Crystal record: TiNb3Mo5 (Imm2)

TiNb3Mo5 was derived from Nb4Mo5 (I4/mmm) by replacing 25% of the Nb by Ti in an ordered pattern.

r2SCAN: meta-GGA DFT (VASP), gave the structure
PBEsol: plane-wave DFT (Quantum ESPRESSO), relaxed for itself
PET-MAD-S 1.6: machine-learned potential, relaxed for itself

Computing times, on virtual CPUs of a shared Intel Xeon server
Method | k-points | One run
r2SCAN (VASP) | 10×10×10 | not given
PBEsol (Quantum ESPRESSO) | 10×10×10 | 5.6 min on 16 CPUs
PET-MAD-S 1.6 | n/a | under 1 s on 1 CPU
One run is the wall time to compute the 9-atom cell from scratch, at fixed geometry with those k-points, plus any analysis of its bands, orbitals and charges, which differs between methods.

The density of states is a broadened average over interpolated bands, and can be 20% or more from the value at the Fermi level itself.

Orthorhombic, Imm2 (No. 44), with a = 3.194 Å, b = 9.624 Å, c = 9.612 Å
Ti 2a (0, 0, 0.324)
Nb 2a (0, 0, 0.674), 4d (0, 0.326, 0)
Mo 2a (0, 0, 0.003), 4d (0, 0.333, 0.334), 4d (0, 0.334, 0.666)

At 0 K, PET-MAD-S 1.6 finds no imaginary vibration in a supercell of 36 atoms. Its r2SCAN energy of mixing from Nb4Mo5 and Ti4Mo5 in the I4/mmm structure is +5 meV/atom.

Property | r2SCAN | PBEsol | PET-MAD-S 1.6
Formation energy (eV/atom) | −0.082 | −0.085 | −0.079
Volume per atom (Å³) | 16.42 | 15.97 | 16.58
Bulk modulus (GPa) | n/a | n/a | 152
Density of states within 0.4 eV of E_F (states/eV per atom) | 0.80 | 0.80 | n/a

It has no band gap in r2SCAN, and the states at the Fermi level are mainly Mo d and Nb d.